Relaxed structures: LaIrCoO6

Films of LaIrCoO6 with (11-20) faces were cut to different thicknesses. Each has the bulk's composition, and bare surfaces. The in-plane lattice was held at the bulk's, and all atoms relaxed.

The (11-20) surface of LaIrCoO6 (P312), 5.0 Å film, spin-polarized, relaxed in r2SCAN:
18
Lattice="5.1924 0 0 0 8.7433 0 0 0 17.4852" pbc="T T F"
O 3.022 6.437 5.757
O 3.571 3.017 6.981
O 4.16 8.707 7.207
Ir 2.873 7.247 7.256
O 1.758 8.705 7.429
Co 3.021 1.528 7.652
O 1.48 5.968 7.975
La 5.048 4.254 8.223
O 3.844 6.597 8.722
O 1.349 2.225 8.763
La 0.145 8.626 9.262
O 3.713 1.596 9.51
Co 2.172 5.9 9.834
O 3.434 4.333 10.056
Ir 2.319 2.876 10.23
O 1.032 4.335 10.278
O 1.621 7.389 10.504
O 2.171 2.066 11.728

The (11-20) surface of LaIrCoO6 (P312), 5.0 Å film, spin-polarized, relaxed in PBEsol (doubtful):
18
Lattice="5.106 0 0 0 8.7381 0 0 0 17.4852" pbc="T T F"
O 2.97 6.49 5.674
O 3.465 3.031 7.057
Ir 2.826 7.243 7.211
O 4.07 8.723 7.224
O 1.698 8.691 7.429
Co 2.941 1.514 7.713
O 1.48 5.95 7.932
La 4.98 4.231 8.216
O 3.81 6.558 8.66
O 1.296 2.189 8.825
La 0.126 8.6 9.269
O 3.626 1.581 9.553
Co 2.165 5.883 9.773
O 3.408 4.322 10.056
Ir 2.28 2.873 10.274
O 1.036 4.354 10.261
O 1.641 7.4 10.428
O 2.136 2.121 11.812

The (11-20) surface of LaIrCoO6 (P312), 7.6 Å film, spin-polarized, relaxed in r2SCAN:
27
Lattice="5.1924 0 0 0 8.7433 0 0 0 20.0077" pbc="T T F"
O 3.356 8.718 6.376
O 3.638 2.667 6.645
O 4.006 6.039 6.627
Co 2.741 1.457 7.387
Ir 2.963 7.294 7.426
La 5.181 4.28 7.779
O 1.757 0.057 8.121
O 1.616 2.686 8.319
O 1.736 6.029 8.311
O 3.813 1.707 9.103
O 3.71 7.051 9.176
O 3.726 4.432 9.514
La 0 0.062 10.004
Ir 2.596 2.89 10.004
Co 2.596 5.875 10.004
O 1.466 4.432 10.494
O 1.482 7.051 10.831
O 1.379 1.707 10.905
O 3.576 2.686 11.688
O 3.456 6.029 11.697
O 3.435 0.057 11.887
La 0.012 4.28 12.229
Co 2.451 1.457 12.621
Ir 2.229 7.294 12.582
O 1.555 2.667 13.363
O 1.187 6.039 13.381
O 1.837 8.718 13.631

The (11-20) surface of LaIrCoO6 (P312), 7.6 Å film, spin-polarized, relaxed in PBEsol (doubtful):
27
Lattice="5.106 0 0 0 8.7381 0 0 0 20.0077" pbc="T T F"
O 3.416 0.044 6.477
O 3.971 6.094 6.59
O 3.666 2.715 6.688
Co 2.722 1.483 7.397
Ir 2.934 7.307 7.459
La 5.082 4.281 7.726
O 1.788 0.041 8.13
O 1.591 2.681 8.299
O 1.735 5.984 8.309
O 3.757 1.663 9.14
O 3.661 7.009 9.207
O 3.684 4.403 9.521
La 0 0.025 10.004
Ir 2.553 2.872 10.004
Co 2.553 5.814 10.004
O 1.422 4.403 10.487
O 1.445 7.009 10.801
O 1.349 1.663 10.867
O 3.515 2.681 11.709
O 3.371 5.984 11.699
O 3.318 0.041 11.878
La 0.024 4.281 12.281
Ir 2.172 7.307 12.549
Co 2.384 1.483 12.611
O 1.44 2.715 13.32
O 1.135 6.094 13.417
O 1.69 0.044 13.531

The (11-20) surface of LaIrCoO6 (P312), 10.1 Å film, spin-polarized, relaxed in r2SCAN (doubtful):
36
Lattice="5.1924 0 0 0 8.7433 0 0 0 22.5302" pbc="T T F"
O 3.673 0.044 6.551
O 3.7 2.738 6.681
O 3.955 6.018 6.652
Co 2.871 1.491 7.418
Ir 2.988 7.312 7.48
La 0.053 4.336 7.847
O 1.854 0.079 8.063
O 1.615 2.621 8.358
O 1.625 6.076 8.35
O 3.893 1.747 9.158
O 3.67 7.02 9.238
O 3.534 4.421 9.357
La 0.136 0 9.801
Ir 2.589 2.889 10.023
Co 2.503 5.81 10.004
O 1.358 4.34 10.543
O 1.683 1.466 10.927
O 1.567 7.166 10.882
O 3.625 2.794 11.648
O 3.509 5.838 11.603
O 3.835 8.711 11.987
Co 2.69 1.438 12.526
Ir 2.603 7.261 12.507
La 5.056 4.371 12.73
O 1.658 0.05 13.173
O 1.522 2.648 13.292
O 1.299 6.119 13.372
O 3.567 1.704 14.18
O 3.577 6.993 14.172
O 3.339 4.451 14.467
La 5.139 8.708 14.683
Ir 2.205 2.941 15.05
Co 2.322 5.863 15.112
O 1.493 7.109 15.849
O 1.237 1.646 15.878
O 1.519 4.416 15.979

The (11-20) surface of LaIrCoO6 (P312), 10.1 Å film, spin-polarized, relaxed in PBEsol:
36
Lattice="5.106 0 0 0 8.7381 0 0 0 22.5302" pbc="T T F"
O 3.52 0.034 6.526
O 3.661 2.744 6.665
O 3.927 6.037 6.651
Co 2.801 1.492 7.419
Ir 2.943 7.306 7.486
La 0.016 4.253 7.809
O 1.832 0.069 8.108
O 1.577 2.607 8.342
O 1.603 6.095 8.337
O 3.859 1.759 9.122
O 3.477 4.446 9.344
O 3.602 7.019 9.252
La 0.114 0.028 9.89
Ir 2.56 2.89 10.012
Co 2.443 5.816 9.998
O 1.317 4.353 10.524
O 1.68 1.453 10.943
O 1.498 7.135 10.883
O 3.608 2.766 11.647
O 3.426 5.822 11.588
O 3.789 8.722 12.006
Co 2.663 1.447 12.532
Ir 2.546 7.259 12.518
La 4.992 4.397 12.64
O 1.629 0.077 13.186
O 1.504 2.65 13.278
O 1.247 6.128 13.408
O 3.503 1.726 14.193
O 3.529 6.976 14.189
O 3.274 4.438 14.422
La 5.09 8.622 14.722
Ir 2.163 2.937 15.044
Co 2.305 5.861 15.111
O 1.179 1.668 15.879
O 1.445 7.113 15.865
O 1.586 4.403 16.004
